Relaxed structures: Ta3Mo2Rh

In Ta3Mo2Rh, every Mo atom was replaced by Cr or Nb. Each began in the structure of Ta3Mo2Rh, and the atoms and the lattice relaxed within its symmetry.

Ta3Mo2Rh (P4/mmm), relaxed in PBEsol (VASP):
{"group": "P4/mmm", "cell": {"a": 3.199, "c": 9.464}, "sites": [["Mo", "2h", 0.5, 0.5, 0.1711], ["Rh", "1d", 0.5, 0.5, 0.5], ["Ta", "1a", 0, 0, 0], ["Ta", "2g", 0, 0, 0.3307]]}

Ta3Cr2Rh (P4/mmm), relaxed in PBEsol (VASP):
{"group": "P4/mmm", "cell": {"a": 3.087, "c": 9.303}, "sites": [["Cr", "2h", 0.5, 0.5, 0.1679], ["Rh", "1d", 0.5, 0.5, 0.5], ["Ta", "1a", 0, 0, 0], ["Ta", "2g", 0, 0, 0.3213]]}

Ta3Nb2Rh (P4/mmm), relaxed in PBEsol (VASP):
{"group": "P4/mmm", "cell": {"a": 3.247, "c": 9.616}, "sites": [["Nb", "2h", 0.5, 0.5, 0.1706], ["Rh", "1d", 0.5, 0.5, 0.5], ["Ta", "1a", 0, 0, 0], ["Ta", "2g", 0, 0, 0.3387]]}

Ta3Cr2Rh (P4/mmm), held on the lattice of Ta3Mo2Rh, relaxed in r2SCAN (VASP):
{"group": "P4/mmm", "cell": {"a": 3.218, "c": 9.548}, "sites": [["Cr", "2h", 0.5, 0.5, 0.1691], ["Rh", "1d", 0.5, 0.5, 0.5], ["Ta", "1a", 0, 0, 0], ["Ta", "2g", 0, 0, 0.3211]]}

Ta3Cr2Rh (P4/mmm), held on the lattice of Ta3Mo2Rh, relaxed in PBEsol (VASP):
{"group": "P4/mmm", "cell": {"a": 3.199, "c": 9.464}, "sites": [["Cr", "2h", 0.5, 0.5, 0.1688], ["Rh", "1d", 0.5, 0.5, 0.5], ["Ta", "1a", 0, 0, 0], ["Ta", "2g", 0, 0, 0.3219]]}
